Relaxed structures: Pd14ZnAs

One point defect at a time was put into Pd14ZnAs: Zn-on-Pd antisite (site 2 of 7); Pd vacancy (site 5 of 7). The perfect cell has 32 atoms. Its lattice was held, and the atoms relaxed.

Pd14ZnAs (Amm2), relaxed in r2SCAN+rVV10:
{"group": "Amm2", "cell": {"a": 8.889, "b": 5.752, "c": 9.197}, "sites": [["As", "2b", 0.5, 0, 0.1155], ["Pd", "2a", 0, 0, 0.0019], ["Pd", "2a", 0, 0, 0.5082], ["Pd", "4c", 0.2437, 0, 0.3211], ["Pd", "4c", 0.2472, 0, 0.8118], ["Pd", "4d", 0, 0.2475, 0.2517], ["Pd", "4e", 0.5, 0.2469, 0.3513], ["Pd", "8f", 0.2679, 0.2432, 0.0671], ["Zn", "2b", 0.5, 0, 0.6099]]}

A neutral Zn-on-Pd antisite (site 2 of 7) in Pd14ZnAs (Amm2), 32-atom cell, relaxed in r2SCAN:
32
Lattice="0 -5.788 0 8.9207 0 0 0 0 9.2365" pbc="T T T"
Pd 0 -2.894 0.037
Pd 2.397 -4.39 0.638
Pd 6.523 -4.39 0.638
Pd 2.397 -1.398 0.638
Pd 6.523 -1.398 0.638
Zn 4.46 -2.894 1.035
As 4.46 0 1.095
Pd 0 -4.358 2.307
Pd 0 -1.43 2.307
Pd 2.214 -2.894 2.883
Pd 6.707 -2.894 2.883
Pd 2.142 0 3.017
Pd 6.779 0 3.017
Pd 4.46 -4.371 3.26
Pd 4.46 -1.417 3.26
Pd 0 -2.894 4.574
Zn 0 0 4.627
Pd 2.382 -4.295 5.257
Pd 6.539 -4.295 5.257
Pd 2.382 -1.493 5.257
Pd 6.539 -1.493 5.257
Zn 4.46 0 5.642
As 4.46 -2.894 5.721
Pd 0 -4.368 6.84
Pd 0 -1.42 6.84
Pd 2.213 0 7.511
Pd 6.708 0 7.511
Pd 2.152 -2.894 7.599
Pd 6.769 -2.894 7.599
Pd 4.46 -4.314 7.868
Pd 4.46 -1.474 7.868
Pd 0 0 9.215

A neutral Zn-on-Pd antisite (site 2 of 7) in Pd14ZnAs (Amm2), 32-atom cell, relaxed in PBEsol:
32
Lattice="0 -5.6606 0 8.8891 0 0 0 0 9.2385" pbc="T T T"
Pd 2.36 -4.279 0.628
Pd 6.529 -4.279 0.628
Pd 2.36 -1.381 0.628
Pd 6.529 -1.381 0.628
Zn 4.445 -2.83 1.119
As 4.445 0 1.122
Pd 0 -4.255 2.254
Pd 0 -1.406 2.254
Pd 2.213 -2.83 2.888
Pd 6.676 -2.83 2.888
Pd 2.144 0 2.985
Pd 6.745 0 2.985
Pd 4.445 -4.273 3.349
Pd 4.445 -1.388 3.349
Pd 0 -2.83 4.531
Zn 0 0 4.578
Pd 2.342 -4.215 5.245
Pd 6.547 -4.215 5.245
Pd 2.342 -1.445 5.245
Pd 6.547 -1.445 5.245
As 4.445 -2.83 5.749
Zn 4.445 0 5.728
Pd 0 -4.265 6.809
Pd 0 -1.396 6.809
Pd 2.21 0 7.513
Pd 6.679 0 7.513
Pd 2.159 -2.83 7.574
Pd 6.73 -2.83 7.574
Pd 4.445 -4.222 7.959
Pd 4.445 -1.439 7.959
Pd 0 -2.83 9.213
Pd 0 0 9.17

A neutral Zn-on-Pd antisite (site 2 of 7) in Pd14ZnAs (Amm2), 32-atom cell, relaxed in r2SCAN+rVV10:
32
Lattice="0 -5.7517 0 8.8888 0 0 0 0 9.1974" pbc="T T T"
Pd 0 -2.876 0.026
Pd 2.38 -4.358 0.634
Pd 6.509 -4.358 0.634
Pd 2.38 -1.394 0.634
Pd 6.509 -1.394 0.634
Zn 4.444 -2.876 1.047
As 4.444 0 1.08
Pd 0 -4.329 2.291
Pd 0 -1.423 2.291
Pd 2.207 -2.876 2.873
Pd 6.682 -2.876 2.873
Pd 2.136 0 2.996
Pd 6.752 0 2.996
Pd 4.444 -4.343 3.267
Pd 4.444 -1.409 3.267
Pd 0 -2.876 4.551
Zn 0 0 4.6
Pd 2.363 -4.273 5.232
Pd 6.526 -4.273 5.232
Pd 2.363 -1.478 5.232
Pd 6.526 -1.478 5.232
Zn 4.444 0 5.635
As 4.444 -2.876 5.682
Pd 0 -4.339 6.809
Pd 0 -1.412 6.809
Pd 2.206 0 7.481
Pd 6.682 0 7.481
Pd 2.147 -2.876 7.56
Pd 6.742 -2.876 7.56
Pd 4.444 -4.286 7.852
Pd 4.444 -1.465 7.852
Pd 0 0 9.171

A neutral Pd vacancy (site 5 of 7) in Pd14ZnAs (Amm2), 32-atom cell, relaxed in r2SCAN:
31
Lattice="0 -5.788 0 8.9207 0 0 0 0 9.2365" pbc="T T T"
Pd 0 -5.751 0.041
Pd 0 -2.883 0.123
Pd 2.4 -1.395 0.606
Pd 6.52 -1.395 0.606
Pd 2.38 -4.369 0.65
Pd 6.541 -4.369 0.65
As 4.46 -5.773 0.879
Zn 4.46 -2.86 0.966
Pd 0 -4.348 2.385
Pd 0 -1.423 2.407
Pd 2.195 -2.885 2.899
Pd 6.726 -2.885 2.899
Pd 2.166 -0.016 2.996
Pd 6.755 -0.016 2.996
Pd 4.46 -4.415 3.074
Pd 4.46 -1.474 3.303
Pd 0 -5.704 4.83
Pd 0 -2.923 4.758
Pd 2.431 -4.285 5.242
Pd 6.49 -4.285 5.242
Pd 2.35 -1.47 5.286
Pd 6.571 -1.47 5.286
As 4.46 -2.854 5.491
Zn 4.46 -5.773 5.592
Pd 0 -1.463 7.008
Pd 2.129 -5.744 7.501
Pd 6.791 -5.744 7.501
Pd 2.092 -2.961 7.586
Pd 6.828 -2.961 7.586
Pd 4.46 -1.56 7.671
Pd 4.46 -4.396 7.912

A neutral Pd vacancy (site 5 of 7) in Pd14ZnAs (Amm2), 32-atom cell, relaxed in PBEsol:
31
Lattice="0 -5.6606 0 8.8891 0 0 0 0 9.2385" pbc="T T T"
Pd 0 -2.827 0.029
Pd 2.355 -4.272 0.623
Pd 6.534 -4.272 0.623
Pd 2.362 -1.382 0.594
Pd 6.527 -1.382 0.594
As 4.445 -0.002 1.048
Zn 4.445 -2.812 1.062
Pd 0 -4.248 2.305
Pd 0 -1.397 2.31
Pd 2.197 -2.822 2.893
Pd 6.692 -2.822 2.893
Pd 2.162 -0.009 2.965
Pd 6.727 -0.009 2.965
Pd 4.445 -4.284 3.241
Pd 4.445 -1.415 3.348
Pd 0 -5.606 4.733
Pd 0 -2.846 4.667
Pd 2.371 -4.21 5.231
Pd 6.518 -4.21 5.231
Pd 2.337 -1.439 5.264
Pd 6.552 -1.439 5.264
Zn 4.445 -5.65 5.68
As 4.445 -2.826 5.663
Pd 0 -1.433 6.924
Pd 2.138 -5.625 7.497
Pd 6.751 -5.625 7.497
Pd 2.099 -2.88 7.561
Pd 6.791 -2.88 7.561
Pd 4.445 -1.476 7.823
Pd 4.445 -4.261 7.953
Pd 0 -5.632 9.196

A neutral Pd vacancy (site 5 of 7) in Pd14ZnAs (Amm2), 32-atom cell, relaxed in r2SCAN+rVV10:
31
Lattice="0 -5.7517 0 8.8888 0 0 0 0 9.1974" pbc="T T T"
Pd 0 -5.714 0.024
Pd 0 -2.878 0.104
Pd 2.378 -4.347 0.637
Pd 6.511 -4.347 0.637
Pd 2.376 -1.395 0.597
Pd 6.512 -1.395 0.597
Zn 4.444 -2.851 0.968
As 4.444 -0.003 0.95
Pd 0 -4.321 2.364
Pd 0 -1.416 2.377
Pd 2.188 -2.866 2.882
Pd 6.701 -2.866 2.882
Pd 2.158 -0.012 2.974
Pd 6.731 -0.012 2.974
Pd 4.444 -4.361 3.12
Pd 4.444 -1.447 3.265
Pd 0 -2.904 4.724
Pd 0 -5.679 4.797
Pd 2.403 -4.266 5.214
Pd 6.485 -4.266 5.214
Pd 2.349 -1.466 5.254
Pd 6.54 -1.466 5.254
As 4.444 -2.856 5.547
Zn 4.444 -5.743 5.571
Pd 0 -1.458 6.965
Pd 2.119 -5.706 7.464
Pd 6.77 -5.706 7.464
Pd 2.085 -2.938 7.545
Pd 6.804 -2.938 7.545
Pd 4.444 -1.512 7.697
Pd 4.444 -4.342 7.849
